Relaxed structures: MnCo2Al

The amount of Ni in MnCo2Al was varied, by putting it in place of one Co atom in cells of 32, 16 and 8 atoms. In each cell the atoms and the lattice relaxed.

Ni substituting for Co in MnCo2Al (Fm-3m), 6.25% Ni, spin-polarized, relaxed in PBEsol (our DFT code):
{"group": "F-43m", "cell": {"a": 11.263}, "sites": [["Al", "16e", 0.1248, 0.1248, 0.3752], ["Al", "16e", 0.1255, 0.1255, 0.8745], ["Co", "4b", 0, 0, 0.5], ["Co", "4c", 0.25, 0.25, 0.25], ["Co", "4d", 0.25, 0.25, 0.75], ["Co", "24f", 0, 0, 0.2494], ["Co", "24g", 0.0001, 0.25, 0.75], ["Mn", "16e", 0.1251, 0.1251, 0.6251], ["Mn", "16e", 0.1261, 0.1261, 0.1261], ["Ni", "4a", 0, 0, 0]]}

Ni substituting for Co in MnCo2Al (Fm-3m), 12.5% Ni, spin-polarized, relaxed in PBEsol (our DFT code):
{"group": "P-43m", "cell": {"a": 5.639}, "sites": [["Al", "4e", 0.2506, 0.2506, 0.2506], ["Co", "1b", 0.5, 0.5, 0.5], ["Co", "3c", 0, 0.5, 0.5], ["Co", "3d", 0, 0, 0.5], ["Mn", "4e", 0.2523, 0.2523, 0.7477], ["Ni", "1a", 0, 0, 0]]}

Ni substituting for Co in MnCo2Al (Fm-3m), 12.5% Ni, spin-polarized, relaxed in HSE06 (our DFT code) (doubtful):
{"group": "P-43m", "cell": {"a": 5.912}, "sites": [["Al", "4e", 0.2524, 0.2524, 0.2524], ["Co", "1b", 0.5, 0.5, 0.5], ["Co", "3c", 0, 0.5, 0.5], ["Co", "3d", 0, 0, 0.5], ["Mn", "4e", 0.2518, 0.2518, 0.7482], ["Ni", "1a", 0, 0, 0]]}

Ni substituting for Co in MnCo2Al (Fm-3m), 25% Ni, spin-polarized, relaxed in PBEsol (our DFT code):
8
Lattice="0 2.8273 -2.8273 0 2.8273 2.8273 5.6565 0 0" pbc="T T T"
Co 1.414 1.414 -1.414
Co 4.242 1.414 -1.414
Al 2.835 0 0
Mn 5.631 0 0
Mn 2.854 2.827 0
Al 5.65 2.827 0
Ni 1.414 1.414 1.414
Co 4.242 1.414 1.414

Ni substituting for Co in MnCo2Al (Fm-3m), 25% Ni, spin-polarized, relaxed in WC (SIESTA):
8
Lattice="0 2.8377 -2.8377 0 2.8377 2.8377 5.6701 0 0" pbc="T T T"
Co 1.418 1.419 -1.419
Co 4.253 1.419 -1.419
Al 2.842 0 0
Mn 5.646 0 0
Mn 2.859 2.838 0
Al 5.663 2.838 0
Ni 1.418 1.419 1.419
Co 4.253 1.419 1.419
